Relaxed structures: WMoO6

In WMoO6, every O atom was replaced by S or Se. Each began in the structure of WMoO6, and the atoms and the lattice relaxed within its symmetry.

WMoS6 (P4/mmm), unstable to distortion according to a learned potential, relaxed in PBE:
{"group": "P4/mmm", "cell": {"a": 6.624, "c": 4.681}, "sites": [["Mo", "1a", 0, 0, 0], ["S", "1b", 0, 0, 0.5], ["S", "1d", 0.5, 0.5, 0.5], ["S", "4j", 0.2507, 0.2507, 0], ["W", "1c", 0.5, 0.5, 0]]}

WMoSe6 (P4/mmm), unstable to distortion according to a learned potential, relaxed in PBE:
{"group": "P4/mmm", "cell": {"a": 6.994, "c": 4.942}, "sites": [["Mo", "1a", 0, 0, 0], ["Se", "1b", 0, 0, 0.5], ["Se", "1d", 0.5, 0.5, 0.5], ["Se", "4j", 0.2509, 0.2509, 0], ["W", "1c", 0.5, 0.5, 0]]}
